Relaxed structures: BaPt5

Biaxial strain was applied to BaPt5 in the (0001) plane. Positive strain is tensile. The atoms and the rest of the lattice relaxed, so that the only stress is the imposed one.

BaPt5 (P6/mmm), relaxed in r2SCAN (VASP):
{"group": "P6/mmm", "cell": {"a": 5.583, "c": 4.313}, "sites": [["Ba", "1a", 0, 0, 0], ["Pt", "2c", "1/3", "2/3", 0], ["Pt", "3g", 0, 0.5, 0.5]]}

BaPt5 (P6/mmm), -1.5% biaxial strain in the (0001) plane, relaxed in r2SCAN (VASP):
{"group": "P6/mmm", "cell": {"a": 5.5, "c": 4.367}, "sites": [["Ba", "1a", 0, 0, 0], ["Pt", "2c", "1/3", "2/3", 0], ["Pt", "3g", 0, 0.5, 0.5]]}

BaPt5 (P6/mmm), -1.5% biaxial strain in the (0001) plane, relaxed in PBE (VASP):
{"group": "P6/mmm", "cell": {"a": 5.52, "c": 4.406}, "sites": [["Ba", "1a", 0, 0, 0], ["Pt", "2c", "1/3", "2/3", 0], ["Pt", "3g", 0, 0.5, 0.5]]}

BaPt5 (P6/mmm), -0.75% biaxial strain in the (0001) plane, relaxed in r2SCAN (VASP):
{"group": "P6/mmm", "cell": {"a": 5.542, "c": 4.34}, "sites": [["Ba", "1a", 0, 0, 0], ["Pt", "2c", "1/3", "2/3", 0], ["Pt", "3g", 0, 0.5, 0.5]]}

BaPt5 (P6/mmm), -0.75% biaxial strain in the (0001) plane, relaxed in PBE (VASP):
{"group": "P6/mmm", "cell": {"a": 5.562, "c": 4.38}, "sites": [["Ba", "1a", 0, 0, 0], ["Pt", "2c", "1/3", "2/3", 0], ["Pt", "3g", 0, 0.5, 0.5]]}

BaPt5 (P6/mmm), +0.75% biaxial strain in the (0001) plane, relaxed in r2SCAN (VASP):
{"group": "P6/mmm", "cell": {"a": 5.625, "c": 4.287}, "sites": [["Ba", "1a", 0, 0, 0], ["Pt", "2c", "1/3", "2/3", 0], ["Pt", "3g", 0, 0.5, 0.5]]}

BaPt5 (P6/mmm), +0.75% biaxial strain in the (0001) plane, relaxed in PBE (VASP):
{"group": "P6/mmm", "cell": {"a": 5.646, "c": 4.327}, "sites": [["Ba", "1a", 0, 0, 0], ["Pt", "2c", "1/3", "2/3", 0], ["Pt", "3g", 0, 0.5, 0.5]]}

BaPt5 (P6/mmm), +1.5% biaxial strain in the (0001) plane, relaxed in r2SCAN (VASP):
{"group": "P6/mmm", "cell": {"a": 5.667, "c": 4.261}, "sites": [["Ba", "1a", 0, 0, 0], ["Pt", "2c", "1/3", "2/3", 0], ["Pt", "3g", 0, 0.5, 0.5]]}

BaPt5 (P6/mmm), +1.5% biaxial strain in the (0001) plane, relaxed in PBE (VASP):
{"group": "P6/mmm", "cell": {"a": 5.688, "c": 4.301}, "sites": [["Ba", "1a", 0, 0, 0], ["Pt", "2c", "1/3", "2/3", 0], ["Pt", "3g", 0, 0.5, 0.5]]}

BaPt5 (P6/mmm), +1.5% biaxial strain in the (0001) plane, other dimensions held, relaxed in r2SCAN (VASP):
{"group": "P6/mmm", "cell": {"a": 5.667, "c": 4.313}, "sites": [["Ba", "1a", 0, 0, 0], ["Pt", "2c", "1/3", "2/3", 0], ["Pt", "3g", 0, 0.5, 0.5]]}

BaPt5 (P6/mmm), +1.5% biaxial strain in the (0001) plane, other dimensions held, relaxed in PBE (VASP):
{"group": "P6/mmm", "cell": {"a": 5.688, "c": 4.354}, "sites": [["Ba", "1a", 0, 0, 0], ["Pt", "2c", "1/3", "2/3", 0], ["Pt", "3g", 0, 0.5, 0.5]]}
